Relaxed structures: HfZr3Sb2P2

Films of HfZr3Sb2P2 with (11-20) faces were cut to different thicknesses. Each has the bulk's composition, and bare surfaces. The in-plane lattice was held at the bulk's, and all atoms relaxed.

HfZr3Sb2P2 (P3m1), relaxed in PBEsol:
{"group": "P3m1", "cell": {"a": 3.784, "c": 13.195}, "sites": [["Hf", "1a", 0, 0, 0.9996], ["P", "1c", "2/3", "1/3", 0.0998], ["P", "1c", "2/3", "1/3", 0.603], ["Sb", "1a", 0, 0, 0.3517], ["Sb", "1b", "1/3", "2/3", 0.8542], ["Zr", "1a", 0, 0, 0.706], ["Zr", "1b", "1/3", "2/3", 0.2038], ["Zr", "1b", "1/3", "2/3", 0.5]]}

The (11-20) surface of HfZr3Sb2P2 (P3m1), 3.8 Å film, relaxed in PBEsol:
16
Lattice="13.1959 0 0 0 6.555 0 0 0 14.8908" pbc="T T F"
Sb 1.919 1.958 5.805
Sb 8.566 2.431 5.84
P 11.881 5.365 6.465
P 5.224 5.544 6.472
Zr 10.247 0.58 7.251
Zr 6.864 0.693 7.346
Zr 3.596 3.787 7.269
Hf 0.287 3.677 7.37
Hf 0.287 0.4 7.521
Zr 6.864 3.97 7.544
Zr 3.596 0.51 7.622
Zr 10.247 3.858 7.64
P 11.881 2.088 8.425
P 5.224 2.266 8.419
Sb 1.919 5.235 9.085
Sb 8.566 5.708 9.051

The (11-20) surface of HfZr3Sb2P2 (P3m1), 3.8 Å film, relaxed in r2SCAN (doubtful):
16
Lattice="13.2526 0 0 0 6.6447 0 0 0 14.8908" pbc="T T F"
Sb 1.915 2.213 5.8
Sb 8.595 2.217 5.825
P 5.251 5.537 6.458
P 11.945 5.538 6.456
Hf 0.284 0.553 7.447
Zr 3.617 0.553 7.446
Zr 6.89 0.554 7.444
Zr 10.297 0.555 7.444
Hf 0.284 3.876 7.444
Zr 3.617 3.875 7.444
Zr 6.89 3.877 7.447
Zr 10.297 3.877 7.446
P 5.251 2.214 8.433
P 11.945 2.215 8.435
Sb 1.915 5.535 9.091
Sb 8.595 5.539 9.066

The (11-20) surface of HfZr3Sb2P2 (P3m1), 5.7 Å film, relaxed in PBEsol:
24
Lattice="13.1959 0 0 0 6.555 0 0 0 16.7816" pbc="T T F"
Sb 1.916 1.297 6.226
Sb 8.559 3.075 6.248
P 11.897 5.447 6.452
P 5.233 5.474 6.454
Zr 6.583 1.037 6.711
Zr 10.526 1.008 6.69
Zr 3.897 3.345 6.692
Hf -0.001 3.333 6.758
Hf 0.079 0.118 8.391
Zr 3.783 0.153 8.391
P 5.236 2.203 8.391
P 11.836 2.162 8.391
Zr 10.402 4.229 8.391
Zr 6.686 4.256 8.391
Sb 1.956 4.469 8.391
Sb 8.556 6.485 8.391
Hf -0.001 3.333 10.024
Zr 6.583 1.037 10.071
Zr 10.526 1.008 10.091
Zr 3.897 3.345 10.09
P 11.897 5.447 10.329
P 5.233 5.474 10.328
Sb 8.559 3.075 10.534
Sb 1.916 1.297 10.556

The (11-20) surface of HfZr3Sb2P2 (P3m1), 5.7 Å film, relaxed in r2SCAN:
24
Lattice="13.2526 0 0 0 6.6447 0 0 0 16.7816" pbc="T T F"
Sb 1.916 1.357 6.145
Sb 8.596 3.081 6.16
P 11.95 5.52 6.461
P 5.256 5.55 6.457
Zr 6.621 1.038 6.709
Zr 10.566 1.01 6.69
Zr 3.908 3.405 6.694
Hf 0.004 3.395 6.764
Hf 0.09 0.148 8.391
Zr 3.784 0.193 8.391
P 5.263 2.231 8.391
P 11.896 2.185 8.391
Zr 10.43 4.238 8.391
Zr 6.727 4.281 8.391
Sb 1.963 4.571 8.391
Sb 8.595 6.53 8.391
Hf 0.004 3.395 10.018
Zr 6.621 1.038 10.073
Zr 10.566 1.01 10.092
Zr 3.908 3.405 10.087
P 11.95 5.52 10.321
P 5.256 5.55 10.324
Sb 1.916 1.357 10.636
Sb 8.596 3.081 10.622

The (11-20) surface of HfZr3Sb2P2 (P3m1), 7.6 Å film, relaxed in PBEsol:
32
Lattice="13.1959 0 0 0 6.555 0 0 0 18.6723" pbc="T T F"
Sb 1.913 1.312 6.3
Sb 8.559 3.05 6.321
P 11.893 5.445 6.375
P 5.237 5.462 6.368
Zr 6.57 1.039 6.769
Zr 10.547 1.03 6.778
Zr 3.898 3.34 6.77
Hf 13.186 3.331 6.828
Hf 0.034 0.049 8.3
Zr 3.852 0.049 8.306
Zr 6.63 4.33 8.309
Zr 10.459 4.314 8.31
Sb 8.55 6.513 8.434
P 5.238 2.192 8.517
P 11.861 2.18 8.544
Sb 1.939 4.433 8.458
P 11.861 5.458 10.128
Sb 1.939 1.155 10.215
Sb 8.55 3.236 10.239
P 5.238 5.47 10.156
Zr 10.459 1.037 10.363
Zr 6.63 1.053 10.363
Hf 0.034 3.327 10.373
Zr 3.852 3.326 10.366
Hf 13.186 0.054 11.844
Zr 3.898 0.062 11.902
Zr 6.57 4.316 11.904
Zr 10.547 4.308 11.895
P 5.237 2.184 12.305
P 11.893 2.168 12.297
Sb 1.913 4.589 12.372
Sb 8.559 6.327 12.351

The (11-20) surface of HfZr3Sb2P2 (P3m1), 7.6 Å film, relaxed in r2SCAN:
32
Lattice="13.2526 0 0 0 6.6447 0 0 0 18.6723" pbc="T T F"
Sb 1.91 1.355 6.205
Sb 8.599 3.072 6.224
P 5.258 5.538 6.361
P 11.948 5.517 6.373
Zr 6.598 1.056 6.741
Zr 3.917 3.383 6.742
Zr 10.594 1.046 6.752
Hf 13.243 3.378 6.808
Hf 0.043 0.058 8.295
Zr 3.857 0.058 8.303
Zr 6.667 4.38 8.304
Zr 10.497 4.362 8.308
Sb 1.944 4.499 8.431
Sb 8.587 6.594 8.404
P 5.26 2.222 8.508
P 11.919 2.208 8.536
P 11.919 5.531 10.136
Sb 1.944 1.177 10.242
P 5.26 5.544 10.165
Sb 8.587 3.272 10.268
Zr 10.497 1.04 10.365
Zr 6.667 1.058 10.368
Hf 0.043 3.38 10.377
Zr 3.857 3.381 10.37
Zr 3.917 0.061 11.93
Hf 13.243 0.055 11.865
Zr 6.598 4.379 11.931
Zr 10.594 4.369 11.921
P 5.258 2.216 12.311
P 11.948 2.195 12.299
Sb 8.599 6.394 12.448
Sb 1.91 4.678 12.467

The (11-20) surface of HfZr3Sb2P2 (P3m1), 9.5 Å film, relaxed in PBEsol:
40
Lattice="13.1959 0 0 0 6.555 0 0 0 20.5631" pbc="T T F"
Sb 1.911 1.286 6.263
Sb 8.565 3.072 6.295
P 11.901 5.446 6.417
P 5.231 5.464 6.397
Zr 6.601 1.021 6.722
Zr 10.517 1.011 6.734
Zr 3.864 3.354 6.73
Hf 0.024 3.34 6.788
Hf 0.045 0.077 8.31
Zr 3.843 0.083 8.303
Zr 6.636 4.303 8.3
Zr 10.456 4.296 8.315
P 5.242 2.191 8.415
P 11.855 2.179 8.447
Sb 8.547 6.503 8.43
Sb 1.94 4.441 8.459
Sb 1.929 1.1 10.282
Zr 6.57 1.115 10.282
Zr 10.513 1.093 10.282
Zr 3.913 3.255 10.282
Sb 8.544 3.283 10.282
Hf 13.173 3.267 10.282
P 5.237 5.467 10.282
P 11.883 5.466 10.282
P 5.242 2.191 12.148
P 11.855 2.179 12.117
Sb 1.94 4.441 12.104
Sb 8.547 6.503 12.133
Zr 10.456 4.296 12.248
Hf 0.045 0.077 12.253
Zr 3.843 0.083 12.26
Zr 6.636 4.303 12.263
Zr 6.601 1.021 13.841
Zr 10.517 1.011 13.83
Hf 0.024 3.34 13.775
Zr 3.864 3.354 13.833
P 11.901 5.446 14.146
P 5.231 5.464 14.166
Sb 1.911 1.286 14.3
Sb 8.565 3.072 14.268

The (11-20) surface of HfZr3Sb2P2 (P3m1), 9.5 Å film, relaxed in r2SCAN:
40
Lattice="13.2526 0 0 0 6.6447 0 0 0 20.5631" pbc="T T F"
Sb 1.909 1.338 6.146
Sb 8.605 3.09 6.166
P 5.254 5.541 6.372
P 11.958 5.52 6.399
Zr 6.64 1.024 6.697
Zr 10.552 1.008 6.714
Zr 3.874 3.415 6.706
Hf 0.034 3.403 6.772
Zr 3.838 0.128 8.243
Zr 6.682 4.32 8.242
Hf 0.064 0.113 8.258
Zr 10.48 4.305 8.253
P 5.265 2.22 8.392
P 11.914 2.204 8.424
Sb 1.947 4.527 8.437
Sb 8.584 6.562 8.408
Sb 1.933 1.128 10.282
Zr 6.6 1.14 10.282
Zr 10.555 1.121 10.282
Zr 3.926 3.289 10.282
Sb 8.579 3.316 10.282
Hf 13.231 3.304 10.282
P 5.255 5.543 10.282
P 11.939 5.541 10.282
P 11.914 2.204 12.139
Sb 1.947 4.527 12.126
P 5.265 2.22 12.172
Sb 8.584 6.562 12.156
Hf 0.064 0.113 12.305
Zr 3.838 0.128 12.321
Zr 6.682 4.32 12.322
Zr 10.48 4.305 12.31
Zr 10.552 1.008 13.849
Hf 0.034 3.403 13.791
Zr 6.64 1.024 13.866
Zr 3.874 3.415 13.857
P 5.254 5.541 14.191
P 11.958 5.52 14.164
Sb 1.909 1.338 14.417
Sb 8.605 3.09 14.397
